Relaxed structures: TiVO4

Films of TiVO4 with (100) faces were cut to different thicknesses. Each has the bulk's composition, and bare surfaces. The in-plane lattice was held at the bulk's, and all atoms relaxed.

TiVO4 (P-421m), spin-polarized, relaxed in PBE (VASP):
{"group": "P-42_1m", "cell": {"a": 4.613, "c": 5.835}, "sites": [["O", "4e", 0.1956, 0.6956, 0.3706], ["O", "4e", 0.1988, 0.6988, 0.882], ["Ti", "2c", 0, 0.5, 0.6179], ["V", "2c", 0, 0.5, 0.1154]]}

The (100) surface of TiVO4 (P-421m), 4.6 Å film, spin-polarized, relaxed in PBE (VASP):
12
Lattice="4.6117 0 0 0 5.837 0 0 0 17.1425" pbc="T T F"
O 3.963 5.14 6.429
O 3.782 2.177 6.539
V 4.377 0.715 7.454
Ti 4.369 3.646 7.479
O 0.981 2.159 8.183
O 0.975 5.155 8.282
O 3.28 0.682 8.86
O 3.287 3.678 8.959
Ti 2.063 2.191 9.664
V 2.072 5.122 9.688
O 1.476 3.66 10.603
O 1.658 0.697 10.714

The (100) surface of TiVO4 (P-421m), 6.9 Å film, spin-polarized, relaxed in PBE (VASP):
18
Lattice="4.6117 0 0 0 5.837 0 0 0 19.4485" pbc="T T F"
O 4.048 2.14 6.453
O 4.015 5.142 6.458
V 4.467 0.714 7.393
Ti 4.589 3.646 7.558
O 1.059 2.146 8.248
O 1.06 5.132 8.236
O 3.318 0.715 8.783
O 3.29 3.656 8.841
Ti 2.306 2.168 9.724
V 2.306 5.177 9.724
O 1.322 3.656 10.607
O 1.294 0.715 10.665
O 3.552 2.146 11.201
O 3.552 5.132 11.213
Ti 0.023 3.646 11.89
V 0.145 0.714 12.056
O 0.564 2.14 12.995
O 0.596 5.142 12.99

The (100) surface of TiVO4 (P-421m), 9.2 Å film, spin-polarized, relaxed in PBE (VASP):
24
Lattice="4.6117 0 0 0 5.837 0 0 0 21.7545" pbc="T T F"
O 3.996 5.183 6.437
O 3.94 2.151 6.465
V 4.4 0.738 7.418
Ti 4.498 3.655 7.524
O 1.005 2.158 8.206
O 0.998 5.144 8.247
O 3.254 0.714 8.751
O 3.222 3.659 8.797
V 2.236 5.16 9.676
Ti 2.128 2.207 9.776
O 1.301 0.728 10.62
O 1.303 3.657 10.605
O 3.609 2.18 11.15
O 3.607 5.109 11.134
Ti 4.434 3.63 11.978
V 4.542 0.677 12.078
O 0.916 2.178 12.958
O 0.948 5.123 13.004
O 3.304 0.693 13.508
O 3.311 3.679 13.548
Ti 2.192 2.182 14.23
V 2.095 5.099 14.337
O 1.69 0.654 15.317
O 1.635 3.687 15.289
